Relaxed structures: RuCo3Ge2Si2

Biaxial strain was applied to RuCo3Ge2Si2 in the (001) plane. Positive strain is tensile. Indices refer to the conventional cell of the ordered crystal (Cm). The atoms and the rest of the lattice relaxed, so that the only stress is the imposed one.

RuCo3Ge2Si2 (Cm), relaxed in r2SCAN (GPAW):
{"group": "Cm", "cell": {"a": 11.48, "b": 3.711, "c": 4.94, "beta": 99.91}, "sites": [["Co", "2a", 0.001, 0, 0.0087], ["Co", "2a", 0.0065, 0, 0.5053], ["Co", "2a", 0.1924, 0, 0.307], ["Ge", "2a", 0.3135, 0.5, 0.1687], ["Ge", "2a", 0.4436, 0, 0.7327], ["Ru", "2a", 0.2904, 0.5, 0.657], ["Si", "2a", 0.0714, 0.5, 0.2917], ["Si", "2a", 0.1812, 0, 0.8288]]}

RuCo3Ge2Si2 (Cm), relaxed in PBE (CP2K):
{"group": "Cm", "cell": {"a": 11.622, "b": 3.734, "c": 4.985, "beta": 99.85}, "sites": [["Co", "2a", 0.0017, 0, 0.0085], ["Co", "2a", 0.0067, 0, 0.5044], ["Co", "2a", 0.1916, 0, 0.3075], ["Ge", "2a", 0.3153, 0.5, 0.171], ["Ge", "2a", 0.443, 0, 0.7317], ["Ru", "2a", 0.2898, 0.5, 0.6582], ["Si", "2a", 0.072, 0.5, 0.292], ["Si", "2a", 0.1799, 0, 0.8268]]}

RuCo3Ge2Si2 (Cm), -1% biaxial strain in the (001) plane, relaxed in PBEsol (Quantum ESPRESSO):
{"group": "Cm", "cell": {"a": 11.292, "b": 3.657, "c": 4.959, "beta": 99.91}, "sites": [["Co", "2a", 0.0006, 0, 0.0095], ["Co", "2a", 0.0072, 0, 0.5064], ["Co", "2a", 0.1941, 0, 0.3053], ["Ge", "2a", 0.3145, 0.5, 0.1689], ["Ge", "2a", 0.4426, 0, 0.7322], ["Ru", "2a", 0.2887, 0.5, 0.6556], ["Si", "2a", 0.0716, 0.5, 0.2898], ["Si", "2a", 0.1807, 0, 0.8323]]}

RuCo3Ge2Si2 (Cm), -1% biaxial strain in the (001) plane, relaxed in PBE (CP2K):
{"group": "Cm", "cell": {"a": 11.506, "b": 3.697, "c": 5.024, "beta": 99.87}, "sites": [["Co", "2a", 0.001, 0, 0.0096], ["Co", "2a", 0.0079, 0, 0.5064], ["Co", "2a", 0.1929, 0, 0.3046], ["Ge", "2a", 0.3153, 0.5, 0.1701], ["Ge", "2a", 0.4426, 0, 0.7317], ["Ru", "2a", 0.2885, 0.5, 0.6562], ["Si", "2a", 0.0716, 0.5, 0.2903], ["Si", "2a", 0.1804, 0, 0.8311]]}

RuCo3Ge2Si2 (Cm), -2% biaxial strain in the (001) plane, relaxed in PBEsol (Quantum ESPRESSO):
{"group": "Cm", "cell": {"a": 11.178, "b": 3.62, "c": 5.007, "beta": 99.98}, "sites": [["Co", "2a", 0.0089, 0, 0.5087], ["Co", "2a", 0.1953, 0, 0.3024], ["Co", "2a", 0.4998, 0.5, 0.0102], ["Ge", "2a", 0.3147, 0.5, 0.1686], ["Ge", "2a", 0.4421, 0, 0.7316], ["Ru", "2a", 0.2871, 0.5, 0.6537], ["Si", "2a", 0.0708, 0.5, 0.2872], ["Si", "2a", 0.1814, 0, 0.8375]]}

RuCo3Ge2Si2 (Cm), -2% biaxial strain in the (001) plane, relaxed in PBE (CP2K):
{"group": "Cm", "cell": {"a": 11.389, "b": 3.659, "c": 5.073, "beta": 99.97}, "sites": [["Co", "2a", 0, 0, 0.0106], ["Co", "2a", 0.0098, 0, 0.5093], ["Co", "2a", 0.1942, 0, 0.3009], ["Ge", "2a", 0.3154, 0.5, 0.1696], ["Ge", "2a", 0.4418, 0, 0.7311], ["Ru", "2a", 0.2867, 0.5, 0.6539], ["Si", "2a", 0.0709, 0.5, 0.288], ["Si", "2a", 0.1811, 0, 0.8367]]}

RuCo3Ge2Si2 (Cm), -3% biaxial strain in the (001) plane, relaxed in PBEsol (Quantum ESPRESSO):
{"group": "Cm", "cell": {"a": 11.062, "b": 3.584, "c": 5.067, "beta": 100.17}, "sites": [["Co", "2a", 0.0113, 0, 0.5115], ["Co", "2a", 0.1966, 0, 0.2988], ["Co", "2a", 0.4989, 0.5, 0.0105], ["Ge", "2a", 0.3152, 0.5, 0.1692], ["Ge", "2a", 0.441, 0, 0.7303], ["Ru", "2a", 0.285, 0.5, 0.6519], ["Si", "2a", 0.0698, 0.5, 0.2837], ["Si", "2a", 0.1823, 0, 0.844]]}

RuCo3Ge2Si2 (Cm), -3% biaxial strain in the (001) plane, relaxed in r2SCAN (GPAW):
{"group": "Cm", "cell": {"a": 11.132, "b": 3.6, "c": 5.089, "beta": 100.13}, "sites": [["Co", "2a", 0.0118, 0, 0.5128], ["Co", "2a", 0.1963, 0, 0.2972], ["Co", "2a", 0.4986, 0.5, 0.011], ["Ge", "2a", 0.314, 0.5, 0.168], ["Ge", "2a", 0.4411, 0, 0.7312], ["Ru", "2a", 0.2854, 0.5, 0.6515], ["Si", "2a", 0.0694, 0.5, 0.284], ["Si", "2a", 0.1834, 0, 0.8444]]}

RuCo3Ge2Si2 (Cm), -3% biaxial strain in the (001) plane, relaxed in PBE (CP2K):
{"group": "Cm", "cell": {"a": 11.271, "b": 3.622, "c": 5.136, "beta": 100.16}, "sites": [["Co", "2a", 0.0125, 0, 0.5126], ["Co", "2a", 0.1956, 0, 0.2968], ["Co", "2a", 0.499, 0.5, 0.0112], ["Ge", "2a", 0.3159, 0.5, 0.1699], ["Ge", "2a", 0.4405, 0, 0.7297], ["Ru", "2a", 0.2844, 0.5, 0.6518], ["Si", "2a", 0.0701, 0.5, 0.2846], ["Si", "2a", 0.182, 0, 0.8435]]}

RuCo3Ge2Si2 (Cm), -3% biaxial strain in the (001) plane, other dimensions held, relaxed in PBEsol (Quantum ESPRESSO):
{"group": "Cm", "cell": {"a": 11.064, "b": 3.584, "c": 4.918, "beta": 99.62}, "sites": [["Co", "2a", 0.0003, 0, 0.0098], ["Co", "2a", 0.0078, 0, 0.507], ["Co", "2a", 0.1958, 0, 0.3054], ["Ge", "2a", 0.3147, 0.5, 0.1681], ["Ge", "2a", 0.4425, 0, 0.7323], ["Ru", "2a", 0.2874, 0.5, 0.6546], ["Si", "2a", 0.0708, 0.5, 0.2863], ["Si", "2a", 0.1808, 0, 0.8363]]}

RuCo3Ge2Si2 (Cm), -3% biaxial strain in the (001) plane, other dimensions held, relaxed in PBE (CP2K):
{"group": "Cm", "cell": {"a": 11.274, "b": 3.622, "c": 4.98, "beta": 99.55}, "sites": [["Co", "2a", 0.0006, 0, 0.0101], ["Co", "2a", 0.0084, 0, 0.5072], ["Co", "2a", 0.1947, 0, 0.3045], ["Ge", "2a", 0.3153, 0.5, 0.1692], ["Ge", "2a", 0.4424, 0, 0.7318], ["Ru", "2a", 0.2872, 0.5, 0.6551], ["Si", "2a", 0.0709, 0.5, 0.287], ["Si", "2a", 0.1804, 0, 0.8352]]}
